Relaxed structures: Nb2GaC

In Nb2GaC, every Ga atom was replaced by Zn or Pb. Each began in the structure of Nb2GaC, and the atoms and the lattice relaxed within its symmetry.

Nb2GaC (P63/mmc), relaxed in HSE12 (our DFT code):
{"group": "P6_3/mmc", "cell": {"a": 3.112, "c": 13.573}, "sites": [["C", "2a", 0, 0, 0], ["Ga", "2c", "1/3", "2/3", 0.25], ["Nb", "4f", "1/3", "2/3", 0.5892]]}

Nb2ZnC (P63/mmc), relaxed in r2SCAN+rVV10 (our DFT code):
{"group": "P6_3/mmc", "cell": {"a": 3.13, "c": 13.582}, "sites": [["C", "2a", 0, 0, 0], ["Nb", "4f", "1/3", "2/3", 0.5889], ["Zn", "2c", "1/3", "2/3", 0.25]]}

Nb2ZnC (P63/mmc), relaxed in HSE06 (our DFT code):
{"group": "P6_3/mmc", "cell": {"a": 3.116, "c": 13.766}, "sites": [["C", "2a", 0, 0, 0], ["Nb", "4f", "1/3", "2/3", 0.587], ["Zn", "2c", "1/3", "2/3", 0.25]]}

Nb2PbC (P63/mmc), relaxed in vdW-DF2 (VASP):
{"group": "P6_3/mmc", "cell": {"a": 3.456, "c": 14.123}, "sites": [["C", "2a", 0, 0, 0], ["Nb", "4f", "1/3", "2/3", 0.5745], ["Pb", "2c", "1/3", "2/3", 0.25]]}

Nb2PbC (P63/mmc), relaxed in r2SCAN+rVV10 (our DFT code):
{"group": "P6_3/mmc", "cell": {"a": 3.295, "c": 13.939}, "sites": [["C", "2a", 0, 0, 0], ["Nb", "4f", "1/3", "2/3", 0.5795], ["Pb", "2c", "1/3", "2/3", 0.25]]}

Nb2PbC (P63/mmc), relaxed in HSE12 (our DFT code):
{"group": "P6_3/mmc", "cell": {"a": 3.283, "c": 13.892}, "sites": [["C", "2a", 0, 0, 0], ["Nb", "4f", "1/3", "2/3", 0.5787], ["Pb", "2c", "1/3", "2/3", 0.25]]}

Nb2PbC (P63/mmc), relaxed in HSE06 (our DFT code):
{"group": "P6_3/mmc", "cell": {"a": 3.284, "c": 13.938}, "sites": [["C", "2a", 0, 0, 0], ["Nb", "4f", "1/3", "2/3", 0.5788], ["Pb", "2c", "1/3", "2/3", 0.25]]}

Nb2PbC (P63/mmc), held on the lattice of Nb2GaC, relaxed in r2SCAN+rVV10 (our DFT code):
{"group": "P6_3/mmc", "cell": {"a": 3.129, "c": 13.527}, "sites": [["C", "2a", 0, 0, 0], ["Nb", "4f", "1/3", "2/3", 0.5837], ["Pb", "2c", "1/3", "2/3", 0.25]]}

Nb2PbC (P63/mmc), held on the lattice of Nb2GaC, relaxed in HSE06 (our DFT code):
{"group": "P6_3/mmc", "cell": {"a": 3.117, "c": 13.585}, "sites": [["C", "2a", 0, 0, 0], ["Nb", "4f", "1/3", "2/3", 0.5831], ["Pb", "2c", "1/3", "2/3", 0.25]]}
